W2PdNi (Pmmm)

This crystal was built from W2PtNi (Pmmm; itself made from NiFe by substitution) by replacing Pt by Pd.

How was it computed?
We optimised the atoms and lattice with plane-wave PBE in VASP, keeping the symmetry. For comparison we relaxed it with the machine-learned potential SevenNet-l3i5, r2SCAN (our DFT code) and PBEsol (our DFT code).

Computing times, on virtual CPUs of a shared Intel Xeon (Granite Rapids) server
Method | k-points | One run
PBE (VASP) | 13×9×6 | not given
PBEsol (our DFT code) | 13×9×6 | 18 s on 1 CPU
r2SCAN (our DFT code) | 13×9×6 | 1.7 min on 1 CPU
SevenNet-l3i5 | n/a | under 1 s on 1 CPU
One run is the wall time to compute the 4-atom cell from scratch, at fixed geometry with those k-points, plus any analysis of its bands, orbitals and charges, which differs between methods.

The density of states is a broadened average over interpolated bands, and can be 20% or more from the value at the Fermi level itself. The properties listed below are for a state with no moment on Ni. The Fermi velocity is from interpolated bands, which at times puts it 10 to 20% too low.

Where are the atoms?
The crystal is orthorhombic (Pmmm). Its primitive cell in POSCAR format:
W2PdNi
1.0
-2.6942 0 0
0 -3.9798 0
0 0 5.4125
Ni W Pd
1 2 1
Direct
0.5 0.5 0.5
0 0 0.7372
0 0 0.2628
0.5 0.5 0

What is known of its stability?
At 0 K, SevenNet-l3i5 finds it unstable against strain. In PBE it is unstable against its elements.

What does the calculation predict?
Formation energy (eV/atom): PBE gives 0.110, SevenNet-l3i5 gives 0.066, r2SCAN gives 0.162, PBEsol gives 0.080
Volume per atom (Å³): PBE gives 14.51, SevenNet-l3i5 gives 14.62, r2SCAN gives 14.18, PBEsol gives 13.99
Density of states at E_F (states/eV per atom): PBE gives 0.97, r2SCAN gives 0.88, PBEsol gives 0.95
Mean Fermi velocity (10⁵ m/s): PBE gives 3.3, r2SCAN gives 3.6, PBEsol gives 3.4

It has no band gap in PBE, and the states at the Fermi level are mainly W d and Ni d.